Computed properties of Pb4HgSnS6 (P-3m1)

This crystal was built from Pb4CdSnTe6 (P-3m1; itself made from PbTe by substitution) by replacing Cd by Hg, then replacing Te by S.

Method
GPAW relaxed the cell in PBE, with GPAW's PBE PAW data sets, plane waves to 550 eV, Gaussian smearing of 0.02 eV. A copy was also relaxed with the machine-learned potential SevenNet-l3i5 and r2SCAN+rVV10 (our DFT code).

Computing times, on virtual CPUs of a shared Intel Xeon (Granite Rapids) server
Method | k-points | One run
PBE (GPAW) | 7×7×1 | 3.6 min on 2 CPUs
r2SCAN+rVV10 (our DFT code) | 7×7×1 | not given
SevenNet-l3i5 | n/a | under 1 s on 1 CPU
One run is the wall time to compute the 12-atom cell from scratch, at fixed geometry with those k-points, plus any analysis of its bands, orbitals and charges, which differs between methods.

A machine-learned potential finds that this structure, once disturbed, distorts and gains at least 27 meV per atom. Spin-orbit coupling is left out of the properties listed below, though the crystal holds Hg and Pb. The formation energy's elemental references include the S8 molecule.

Structure
{"space_group": "P-3m1 (No. 164)", "abc_angstrom": [4.183, 4.183, 20.331], "angles": [90, 90, 120], "sites": [["Hg", "1a", 0, 0, 0], ["Sn", "1b", 0, 0, 0.5], ["S", "2d", 0.3333, 0.6667, 0.4189], ["S", "2c", 0, 0, 0.2459], ["S", "2d", 0.6667, 0.3333, 0.0737], ["Pb", "2d", 0.6667, 0.3333, 0.3316], ["Pb", "2d", 0.3333, 0.6667, 0.1592]]}

Sn has 6 S at 2.92 Å; Hg has 6 S at 2.84 Å; Pb has 6 S at 2.98 to 3.00 Å.

Stability
At 0 K, SevenNet-l3i5 finds it unstable against strain.

Properties
Property | PBE | SevenNet-l3i5 | r2SCAN+rVV10
Band gap (eV) | 0.39 | n/a | 0.48
Formation energy (eV/atom) | −0.431 | −0.424 | −0.590
Volume per atom (Å³) | 25.68 | 25.84 | 24.85
Harmonic-mean electron mass (m_e) | 0.170 | n/a | 0.183
Harmonic-mean hole mass (m_e) | 0.30 | n/a | 0.28

In PBE the gap is direct; the conduction edge is mainly Pb p and S s.